Relaxed structures: Ti13Mo13SiC25

A second Si atom was put on C sites at different distances from the first, in Si-doped TiMoC2. All runs used one cell of 52 atoms, in which the atoms and the lattice relaxed.

Ti13Mo13SiC25 (R3), relaxed in r2SCAN:
{"group": "R3", "cell": {"a": 10.927, "c": 15.82}, "sites": [["C", "3a", 0, 0, 0.9659], ["C", "9b", 0.0221, 0.5887, 0.7956], ["C", "9b", 0.0242, 0.5914, 0.6273], ["C", "9b", 0.0506, 0.1791, 0.4626], ["C", "9b", 0.0513, 0.1793, 0.2951], ["C", "9b", 0.099, 0.3551, 0.7956], ["C", "9b", 0.0994, 0.3545, 0.6267], ["C", "9b", 0.1787, 0.1287, 0.6283], ["C", "9b", 0.1792, 0.129, 0.7954], ["Mo", "3a", 0, 0, 0.7143], ["Mo", "9b", 0.0257, 0.5888, 0.381], ["Mo", "9b", 0.0565, 0.1981, 0.0442], ["Mo", "9b", 0.1054, 0.3601, 0.3811], ["Mo", "9b", 0.1772, 0.1282, 0.3819], ["Si", "3a", 0, 0, 0.1201], ["Ti", "3a", 0, 0, 0.5388], ["Ti", "9b", 0.0269, 0.5889, 0.205], ["Ti", "9b", 0.0497, 0.1777, 0.8709], ["Ti", "9b", 0.103, 0.3589, 0.2054], ["Ti", "9b", 0.19, 0.136, 0.2098]]}

Ti13Mo13SiC25 (R3), relaxed in PBEsol:
{"group": "R3", "cell": {"a": 10.847, "c": 15.744}, "sites": [["C", "3a", 0, 0, 0.9658], ["C", "9b", 0.0226, 0.5891, 0.7953], ["C", "9b", 0.0249, 0.5919, 0.6274], ["C", "9b", 0.0504, 0.1791, 0.4622], ["C", "9b", 0.0513, 0.1791, 0.2952], ["C", "9b", 0.0993, 0.3554, 0.7952], ["C", "9b", 0.0994, 0.3547, 0.6267], ["C", "9b", 0.1787, 0.1287, 0.6283], ["C", "9b", 0.1792, 0.129, 0.7949], ["Mo", "3a", 0, 0, 0.7145], ["Mo", "9b", 0.0255, 0.5886, 0.3814], ["Mo", "9b", 0.0562, 0.1973, 0.0444], ["Mo", "9b", 0.1052, 0.3599, 0.3814], ["Mo", "9b", 0.1775, 0.1282, 0.3822], ["Si", "3a", 0, 0, 0.1225], ["Ti", "3a", 0, 0, 0.5386], ["Ti", "9b", 0.0268, 0.5887, 0.2048], ["Ti", "9b", 0.0496, 0.1775, 0.8708], ["Ti", "9b", 0.1031, 0.3588, 0.2051], ["Ti", "9b", 0.1913, 0.1368, 0.21]]}

Ti13Mo13Si2C24 (R3), close pair, relaxed in r2SCAN:
{"group": "R3", "cell": {"a": 11.003, "c": 15.895}, "sites": [["C", "9b", 0.0202, 0.4298, 0.7063], ["C", "9b", 0.0223, 0.4309, 0.538], ["C", "9b", 0.0492, 0.8702, 0.3713], ["C", "9b", 0.0492, 0.8703, 0.2053], ["C", "9b", 0.0968, 0.7445, 0.5364], ["C", "9b", 0.0989, 0.7443, 0.7063], ["C", "9b", 0.1783, 0.0512, 0.7048], ["C", "9b", 0.1787, 0.0505, 0.5368], ["Mo", "3a", 0, 0, 0.2862], ["Mo", "9b", 0.0268, 0.441, 0.9524], ["Mo", "9b", 0.0471, 0.872, 0.618], ["Mo", "9b", 0.1034, 0.7448, 0.9524], ["Mo", "9b", 0.1839, 0.4556, 0.6191], ["Si", "3a", 0, 0, 0.0317], ["Si", "3a", 0, 0, 0.8853], ["Ti", "3a", 0, 0, 0.461], ["Ti", "9b", 0.0274, 0.4385, 0.127], ["Ti", "9b", 0.0519, 0.8657, 0.7907], ["Ti", "9b", 0.1042, 0.7451, 0.1281], ["Ti", "9b", 0.1872, 0.0524, 0.1333]]}

Ti13Mo13Si2C24 (R3), close pair, relaxed in PBEsol:
{"group": "R3", "cell": {"a": 10.923, "c": 15.815}, "sites": [["C", "9b", 0.0204, 0.4299, 0.7063], ["C", "9b", 0.0226, 0.431, 0.5383], ["C", "9b", 0.049, 0.8701, 0.3712], ["C", "9b", 0.0492, 0.8703, 0.2056], ["C", "9b", 0.0966, 0.7442, 0.5366], ["C", "9b", 0.0989, 0.7438, 0.7063], ["C", "9b", 0.1781, 0.0511, 0.7049], ["C", "9b", 0.1787, 0.0503, 0.5373], ["Mo", "3a", 0, 0, 0.2858], ["Mo", "9b", 0.0267, 0.4409, 0.952], ["Mo", "9b", 0.0471, 0.8719, 0.6177], ["Mo", "9b", 0.1035, 0.7453, 0.952], ["Mo", "9b", 0.184, 0.4555, 0.6188], ["Si", "3a", 0, 0, 0.0324], ["Si", "3a", 0, 0, 0.8843], ["Ti", "3a", 0, 0, 0.4612], ["Ti", "9b", 0.0273, 0.4388, 0.1272], ["Ti", "9b", 0.0523, 0.8654, 0.7908], ["Ti", "9b", 0.1044, 0.7457, 0.1281], ["Ti", "9b", 0.1873, 0.0525, 0.1334]]}

Ti13Mo13Si2C24 (P1), middle pair, relaxed in r2SCAN:
52
Lattice="-1.5494 6.1638 5.314 -4.5778 -4.3806 5.3087 6.1185 -1.7725 5.3047" pbc="T T T"
Ti 0.016 0.002 0.062
C 1.512 -0.887 3.874
C -1.506 -0.844 3.89
C 0.02 1.73 3.901
Ti -3.036 -1.771 5.324
Ti 3.037 -1.78 5.309
Ti 0 -1.737 5.304
Ti -1.499 0.88 5.31
Ti 1.532 0.882 5.301
Ti -0.012 3.513 5.333
C -4.554 -2.64 6.535
C -1.526 -2.631 6.52
C 1.507 -2.625 6.508
C 4.599 -2.617 6.528
C -2.992 -0.024 6.52
C 0.005 0.009 6.506
C 3.038 -0.024 6.513
C -1.516 2.642 6.527
C 1.491 2.64 6.517
C -0.028 5.273 6.54
Mo -3.047 -3.524 7.823
Mo -0.029 -3.498 7.804
Mo -1.497 -0.885 7.802
Mo 1.508 -0.883 7.764
Mo 4.608 -0.868 7.812
Mo 2.914 1.682 7.846
Mo -0.008 1.772 7.799
Mo -1.559 4.408 7.825
Mo 1.472 4.399 7.824
Mo 3.066 -3.374 7.862
Mo -4.418 -0.948 7.878
Mo -2.927 1.686 7.875
C 4.576 2.619 9.15
C -0.097 -5.241 9.239
C -1.527 -2.63 9.181
C 1.504 -2.643 9.17
C -3.024 -0.005 9.224
C -0.002 0.005 9.162
C 3.077 -0.015 9.166
C 1.476 2.641 9.197
C -4.593 2.689 9.177
C -1.534 2.669 9.199
Ti 1.671 -0.964 10.409
Ti -0.117 1.825 10.536
Ti 3.155 1.818 10.549
Ti -0.015 -3.611 10.552
Ti -1.612 -0.815 10.55
Ti -3.096 1.79 10.643
C -1.603 0.921 11.845
Si 0.044 -1.716 11.946
Si 1.51 0.849 11.916
Mo -0.187 0.126 13.285

Ti13Mo13Si2C24 (P1), middle pair, relaxed in PBEsol:
52
Lattice="-1.5373 6.1168 5.2889 -4.5426 -4.3475 5.2838 6.0729 -1.7595 5.2808" pbc="T T T"
Ti 0.016 0.002 0.062
C 1.502 -0.881 3.858
C -1.496 -0.838 3.874
C 0.02 1.718 3.884
Ti -3.012 -1.757 5.303
Ti 3.013 -1.77 5.29
Ti -0.002 -1.723 5.285
Ti -1.487 0.878 5.29
Ti 1.523 0.874 5.283
Ti -0.012 3.488 5.311
C -4.521 -2.618 6.511
C -1.515 -2.61 6.499
C 1.496 -2.61 6.487
C 4.562 -2.601 6.506
C -2.973 -0.019 6.497
C 0.005 0.01 6.485
C 3.02 -0.023 6.49
C -1.508 2.624 6.505
C 1.484 2.621 6.494
C -0.028 5.233 6.519
Mo 1.5 -0.876 7.725
Mo -3.023 -3.496 7.782
Mo -0.026 -3.476 7.763
Mo 3.043 -3.356 7.823
Mo -4.389 -0.937 7.839
Mo -1.487 -0.877 7.763
Mo 4.574 -0.861 7.772
Mo -2.913 1.678 7.835
Mo 2.898 1.675 7.806
Mo -0.008 1.757 7.76
Mo -1.549 4.375 7.784
Mo 1.464 4.362 7.783
C -1.513 -2.61 9.139
C 1.492 -2.63 9.125
C 0.002 0.003 9.121
C 3.059 -0.01 9.121
C 4.549 2.599 9.105
C -4.556 2.667 9.134
C -0.094 -5.208 9.195
C -3.004 -0.002 9.18
C 1.467 2.617 9.155
C -1.526 2.651 9.155
Ti 1.675 -0.964 10.353
Ti -0.01 -3.592 10.504
Ti -1.606 -0.807 10.501
Ti -0.128 1.813 10.486
Ti 3.139 1.809 10.498
Ti -3.075 1.776 10.596
Si 1.495 0.838 11.83
C -1.585 0.909 11.795
Si 0.049 -1.697 11.862
Mo -0.178 0.122 13.223

Ti13Mo13Si2C24 (P1), far pair, relaxed in r2SCAN:
52
Lattice="-1.5153 6.1718 5.3023 -4.5936 -4.4118 5.2925 6.1062 -1.7444 5.2933" pbc="T T T"
C 1.514 -0.88 3.863
C -1.466 -0.847 3.901
C 0.012 1.773 3.865
Ti -4.583 -4.379 5.292
Ti 3.029 -1.768 5.287
Ti 0.018 -1.744 5.3
Ti -1.533 0.885 5.288
Ti 1.505 0.897 5.28
Ti 0.019 3.523 5.3
Ti -2.972 -1.806 5.371
C -1.532 -2.665 6.501
C -4.586 -2.631 6.515
C 1.515 -2.602 6.54
C 4.641 -2.555 6.474
C -3.022 -0.036 6.52
C -0.023 0.028 6.486
C 3.032 0.011 6.511
C -1.48 2.649 6.502
C 1.531 2.65 6.496
C 0.001 5.294 6.5
Mo -0.124 -3.616 7.725
Mo 1.507 -0.745 7.739
Mo -3.077 -3.53 7.794
Mo 3.197 -3.323 7.794
Mo -4.576 -0.879 7.807
Mo -1.517 -0.911 7.797
Mo 4.612 -0.831 7.798
Mo -2.869 1.66 7.849
Mo 0.02 1.787 7.785
Mo 3.048 1.765 7.794
Mo -1.501 4.426 7.798
Mo 1.499 4.403 7.794
C -4.548 2.647 9.062
C -0.087 -5.3 9.178
C -1.555 -2.677 9.159
Si 1.454 -2.648 9.158
C -3.027 -0.04 9.18
C 0.009 0.031 9.167
C 3.048 0.043 9.173
C 4.586 2.637 9.182
C -1.487 2.672 9.179
C 1.522 2.658 9.166
Ti -0.083 1.834 10.528
Ti 3.147 1.832 10.532
Ti -1.528 -0.893 10.58
Ti 1.518 -0.845 10.618
Ti -3.073 1.741 10.583
Ti -0.123 -3.579 10.674
C -0.031 -1.784 11.812
C -1.585 0.837 11.773
Si 1.525 0.914 12.013
Mo -0.185 -0.098 13.14

Ti13Mo13Si2C24 (P1), far pair, relaxed in PBEsol:
52
Lattice="-1.5021 6.1227 5.2782 -4.5583 -4.3774 5.2679 6.0596 -1.7295 5.27" pbc="T T T"
C 1.504 -0.872 3.846
C 0.012 1.76 3.848
C -1.456 -0.839 3.884
Ti -4.544 -4.34 5.266
Ti -2.945 -1.794 5.348
Ti 3.004 -1.755 5.27
Ti 0.016 -1.73 5.28
Ti -1.523 0.882 5.267
Ti 1.494 0.888 5.261
Ti 0.022 3.497 5.279
C 4.606 -2.535 6.449
C -4.55 -2.609 6.491
C -1.52 -2.643 6.478
C 1.503 -2.587 6.525
C -3 -0.033 6.494
C -0.024 0.029 6.463
C 3.008 0.009 6.49
C -1.472 2.631 6.478
C 1.521 2.629 6.474
C 0.003 5.252 6.478
Mo -0.119 -3.59 7.681
Mo 1.495 -0.745 7.7
Mo 0.019 1.772 7.743
Mo -3.053 -3.502 7.753
Mo 3.172 -3.3 7.756
Mo -4.538 -0.87 7.764
Mo -1.503 -0.903 7.756
Mo 4.575 -0.823 7.758
Mo -2.854 1.652 7.809
Mo 3.027 1.754 7.753
Mo -1.49 4.391 7.756
Mo 1.491 4.367 7.753
C -4.514 2.63 9.025
C -0.084 -5.259 9.138
C -1.54 -2.657 9.117
Si 1.442 -2.639 9.13
C -3.002 -0.039 9.139
C 0.01 0.028 9.125
C 3.023 0.041 9.13
C 1.51 2.635 9.124
C 4.558 2.62 9.138
C -1.48 2.654 9.134
Ti -1.511 -0.891 10.534
Ti -3.049 1.728 10.537
Ti -0.092 1.823 10.477
Ti 3.132 1.827 10.482
Ti -0.124 -3.555 10.63
Ti 1.51 -0.847 10.568
C -1.567 0.827 11.722
C -0.024 -1.768 11.763
Si 1.516 0.915 11.92
Mo -0.174 -0.091 13.077
